Relaxed structures: AgCuHgSiSe4

In AgCuHgSiSe4, every Hg atom was replaced by Mg or Zn. Each began in the structure of AgCuHgSiSe4, and the atoms and the lattice relaxed within its symmetry.

AgCuHgSiSe4 (I-4), relaxed in PBEsol (VASP):
{"group": "I-4", "cell": {"a": 5.825, "c": 11.115}, "sites": [["Ag", "2a", 0, 0, 0], ["Cu", "2b", 0, 0, 0.5], ["Hg", "2d", 0, 0.5, 0.75], ["Se", "8g", 0.2067, 0.2633, 0.3771], ["Si", "2c", 0, 0.5, 0.25]]}

AgCuHgSiSe4 (I-4), relaxed in optPBE-vdW (VASP):
{"group": "I-4", "cell": {"a": 5.991, "c": 11.302}, "sites": [["Ag", "2a", 0, 0, 0], ["Cu", "2b", 0, 0, 0.5], ["Hg", "2d", 0, 0.5, 0.75], ["Se", "8g", 0.203, 0.266, 0.376], ["Si", "2c", 0, 0.5, 0.25]]}

AgCuHgSiSe4 (I-4), relaxed in r2SCAN+rVV10 (VASP):
{"group": "I-4", "cell": {"a": 5.849, "c": 11.123}, "sites": [["Ag", "2a", 0, 0, 0], ["Cu", "2b", 0, 0, 0.5], ["Hg", "2d", 0, 0.5, 0.75], ["Se", "8g", 0.2038, 0.2642, 0.3756], ["Si", "2c", 0, 0.5, 0.25]]}

AgCuMgSiSe4 (I-4), relaxed in PBEsol (VASP):
{"group": "I-4", "cell": {"a": 5.764, "c": 11.092}, "sites": [["Ag", "2a", 0, 0, 0], ["Cu", "2b", 0, 0, 0.5], ["Mg", "2d", 0, 0.5, 0.75], ["Se", "8g", 0.2123, 0.2577, 0.3731], ["Si", "2c", 0, 0.5, 0.25]]}

AgCuMgSiSe4 (I-4), relaxed in optPBE-vdW (VASP):
{"group": "I-4", "cell": {"a": 5.832, "c": 11.508}, "sites": [["Ag", "2a", 0, 0, 0], ["Cu", "2b", 0, 0, 0.5], ["Mg", "2d", 0, 0.5, 0.75], ["Se", "8g", 0.2128, 0.2567, 0.37], ["Si", "2c", 0, 0.5, 0.25]]}

AgCuZnSiSe4 (I-4), relaxed in PBEsol (VASP):
{"group": "I-4", "cell": {"a": 5.574, "c": 11.418}, "sites": [["Ag", "2a", 0, 0, 0], ["Cu", "2b", 0, 0, 0.5], ["Se", "8g", 0.2222, 0.2483, 0.3695], ["Si", "2c", 0, 0.5, 0.25], ["Zn", "2d", 0, 0.5, 0.75]]}

AgCuZnSiSe4 (I-4), relaxed in optPBE-vdW (VASP):
{"group": "I-4", "cell": {"a": 5.686, "c": 11.76}, "sites": [["Ag", "2a", 0, 0, 0], ["Cu", "2b", 0, 0, 0.5], ["Se", "8g", 0.2199, 0.2502, 0.3679], ["Si", "2c", 0, 0.5, 0.25], ["Zn", "2d", 0, 0.5, 0.75]]}

AgCuZnSiSe4 (I-4), relaxed in r2SCAN+rVV10 (VASP):
{"group": "I-4", "cell": {"a": 5.567, "c": 11.526}, "sites": [["Ag", "2a", 0, 0, 0], ["Cu", "2b", 0, 0, 0.5], ["Se", "8g", 0.2204, 0.2489, 0.3677], ["Si", "2c", 0, 0.5, 0.25], ["Zn", "2d", 0, 0.5, 0.75]]}
